CsSrInBr6 (P312)

CsSrInBr6 was built from CsSrInCl6 (P312) by replacing Cl by Br.

r2SCAN: meta-GGA DFT (our DFT code), gave the structure
HSE06: hybrid DFT (VASP), at the r2SCAN geometry
PBEsol: plane-wave DFT (our DFT code), relaxed for itself

Computing times, on virtual CPUs of a shared AMD EPYC server
Method | k-points | One run
r2SCAN (our DFT code) | 4×4×3 | 36 s on 1 CPU
PBEsol (our DFT code) | 4×4×3 | 23 s on 1 CPU
HSE06 (VASP) | 2×2×2 | not given
LC-ωPBE+SOC (our DFT code) | 2×2×2 | 2.8 min on 2 CPUs
HSE06+BSE (VASP) | 4×4×3 | not given
One run is the wall time to compute the 9-atom cell from scratch, at fixed geometry with those k-points, plus any analysis of its bands, orbitals and charges, which differs between methods. The time of a method with +BSE in its name includes its semilocal bands and screening, but not the run whose gap it borrows.

The formation energy's elemental references include the Br2 molecule.

The crystal is trigonal (P312). Its primitive cell in JSON:
{"lattice_angstrom": [[7.5171, 0.0, 0.0], [-3.7585, 6.51, 0.0], [0.0, 0.0, 7.9419]], "species": ["Br", "Br", "Br", "Br", "Br", "Br", "Sr", "In", "Cs"], "fractional": [[0.3839, 0.035, 0.7006], [0.965, 0.3489, 0.7006], [0.6511, 0.6161, 0.7006], [0.965, 0.6161, 0.2994], [0.6511, 0.035, 0.2994], [0.3839, 0.3489, 0.2994], [0.3333, 0.6667, 0.5], [0.6667, 0.3333, 0.5], [0.0, 0.0, 0.0]]}

Property | Method and value
Band gap (eV) | r2SCAN gives 3.39, HSE06 gives 4.09, PBEsol gives 2.88
Formation energy (eV/atom) | r2SCAN gives −1.836, PBEsol gives −1.630
Volume per atom (Å³) | r2SCAN gives 43.18, PBEsol gives 41.75
Bulk modulus (GPa) | PBEsol gives 11
Harmonic-mean electron mass (m_e) | r2SCAN gives 0.808, PBEsol gives 0.690

In r2SCAN the gap is indirect; the valence edge is mainly Br p; the conduction edge is mainly In s and Br p. LC-ωPBE typically makes a semiconductor's gap 4.5 eV too wide. The hybrid LC-ωPBE+SOC in our DFT code disagrees on the band gap, giving 9.12 eV. Excitons were added by the Bethe-Salpeter equation (HSE06+BSE, in VASP), on r2SCAN bands moved rigidly to the gap of HSE06. In tests, such excitons' binding energies lay 10 to 90% above those of published calculations. The ions are held still. In a polar crystal their screening weakens the real binding, at times severalfold if it is well under 1 eV. HSE06's gap is often 1 to 3 eV too narrow in a wide-gap crystal, and about 1 eV in a thin film, which puts the excitons too low by as much, and an index up to 15% too high. In HSE06+BSE, the lowest direct exciton's binding energy is 1.75 eV and the lowest bright exciton's energy is 2.73 eV. The binding energy counts from the smallest direct gap, and that exciton is dark or weak.

At 0 K, r2SCAN finds a vibration that is very soft or unstable.